Computed properties of Pb2Zn5S5Te2 (R3m)

Pb2Zn5S5Te2 was modelled from Cd2Zn5S5Te2 (R3m; itself made from ZnS by substitution) by replacing Cd by Pb.

The geometry is from r2SCAN (our DFT code, 500 eV cutoff) under symmetry constraints. Values from the hybrid HSE06 (our DFT code) and PBEsol (our DFT code) follow a separate relaxation.

Computing times, on virtual CPUs of a shared Intel Xeon server
Method | k-points | One run
r2SCAN (our DFT code) | 7×7×7 | 3.3 min on 2 CPUs
PBEsol (our DFT code) | 7×7×7 | 4.6 min on 1 CPU
r2SCAN+SOC (our DFT code) | 7×7×7 | 2.9 min on 8 CPUs
HSE06 (our DFT code) | 4×4×4 | 2.4 min on 4 CPUs
One run is the wall time to compute the 14-atom cell from scratch, at fixed geometry with those k-points, plus any analysis of its bands, orbitals and charges, which differs between methods. Semilocal runs correct the energies, forces and stresses of HSE06 (our DFT code) for a coarse k-mesh, and a single run's time leaves them out.

A machine-learned potential finds that this structure, once disturbed, distorts and gains at least 34 meV per atom. Spin-orbit coupling is left out of the properties listed below, though the crystal holds Pb and Te. The formation energy's elemental references include the S8 molecule. The HSE06 k-mesh is coarse, which can put its gap about 0.1 eV off.

The crystal is trigonal (R3m). Its primitive cell in fractional coordinates:
a, b, c = 4.042, 4.042, 25.75 Å; α, β, γ = 90°, 94.5°, 120°
S 0.9268 0.4634 0.3902
S 0.671 0.8355 0.5065
S 0.1246 0.5623 0.6869
S 0.8691 0.9346 0.8037
S 0.656 0.328 0.984
Zn 0.0051 0.0026 0.0077
Zn 0.4361 0.718 0.1541
Zn 0.8656 0.4328 0.2983
Zn 0.6093 0.8047 0.414
Zn 0.8067 0.9034 0.7101
Pb 0.0425 0.5213 0.5638
Pb 0.5733 0.2867 0.86
Te 0.0757 0.0378 0.1135
Te 0.5048 0.7524 0.2572

Method | Band gap (eV) | Formation energy (eV/atom) | Volume per atom (Å³) | Harmonic-mean electron mass (m_e)
r2SCAN | 0.00 | −0.629 | 25.91 | n/a
HSE06 | 0.34 | −0.609 | 26.36 | 0.807
PBEsol | 0.00 | −0.474 | 25.28 | n/a

It has no band gap in r2SCAN. VdW-DF2 in the program VASP disagrees on the volume per atom, giving 28.89 Å³. The hybrid r2SCANh+SOC in our DFT code has no result, as its electronic state failed the program's own checks.

At 0 K, r2SCAN finds it unstable, with imaginary vibration at the zone centre (down to 26i cm⁻¹).